Computed properties of CaSr3Pd (I4mm)

This crystal was modelled from BaSr3Pd (I4mm) by replacing Ba by Ca.

Structure relaxed by r2SCAN in a DFT program. Relaxed separately: the hybrid HSE06, PBEsol and the machine-learned potential PET-MAD-S 1.6.

Computing times, on virtual CPUs of a shared AMD EPYC server
Method | k-points | One run
r2SCAN | 8×8×8 | 82 s on 1 CPU
PBEsol | 8×8×8 | 42 s on 1 CPU
r2SCAN+SOC | 8×8×8 | 1.7 min on 4 CPUs
HSE06 | 7×7×7 | 46 s on 8 CPUs
PET-MAD-S 1.6 | n/a | 1.3 s on 1 CPU
One run is the wall time to compute the 5-atom cell from scratch, at fixed geometry with those k-points, plus any analysis of its bands, orbitals and charges, which differs between methods.

HSE06 tends to make a metal's bands too wide and its moments too large, so a GGA is often nearer to measurement. The density of states is a broadened average over interpolated bands, and can be 20% or more from the value at the Fermi level itself.

data_CaSr3Pd
_symmetry_space_group_name_H-M 'I4mm'
_symmetry_Int_Tables_number 107
_cell_length_a 6.047
_cell_length_b 6.047
_cell_length_c 12.027
_cell_angle_alpha 90
_cell_angle_beta 90
_cell_angle_gamma 90
loop_
_atom_site_label
_atom_site_fract_x
_atom_site_fract_y
_atom_site_fract_z
Sr1 0 0 0.4889
Sr2 0 0.5 0.2459
Pd1 0 0 0.2386
Ca1 0 0 0.0036

Property | Method and value
Formation energy (eV/atom) | r2SCAN gives −0.290, HSE06 gives −0.322, PBEsol gives −0.261, PET-MAD-S 1.6 gives −0.267
Volume per atom (Å³) | r2SCAN gives 43.98, HSE06 gives 44.63, PBEsol gives 41.47, PET-MAD-S 1.6 gives 43.69
Bulk modulus (GPa) | r2SCAN gives 17, HSE06 gives 16, PBEsol gives 18, PET-MAD-S 1.6 gives 16
Density of states at E_F (states/eV per atom) | r2SCAN gives 0.73, HSE06 gives 0.69, PBEsol gives 0.73
Shear modulus (GPa) | r2SCAN gives 11, HSE06 gives 11, PBEsol gives 11, PET-MAD-S 1.6 gives 10
Debye temperature from elasticity (K) | r2SCAN gives 177, HSE06 gives 175, PBEsol gives 178, PET-MAD-S 1.6 gives 165
Highest phonon at Γ (cm⁻¹) | HSE06 gives 151, PBEsol gives 162, PET-MAD-S 1.6 gives 163

It has no band gap in r2SCAN. It has none in HSE06 either.

At 0 K, PBEsol finds no imaginary vibration at the zone centre.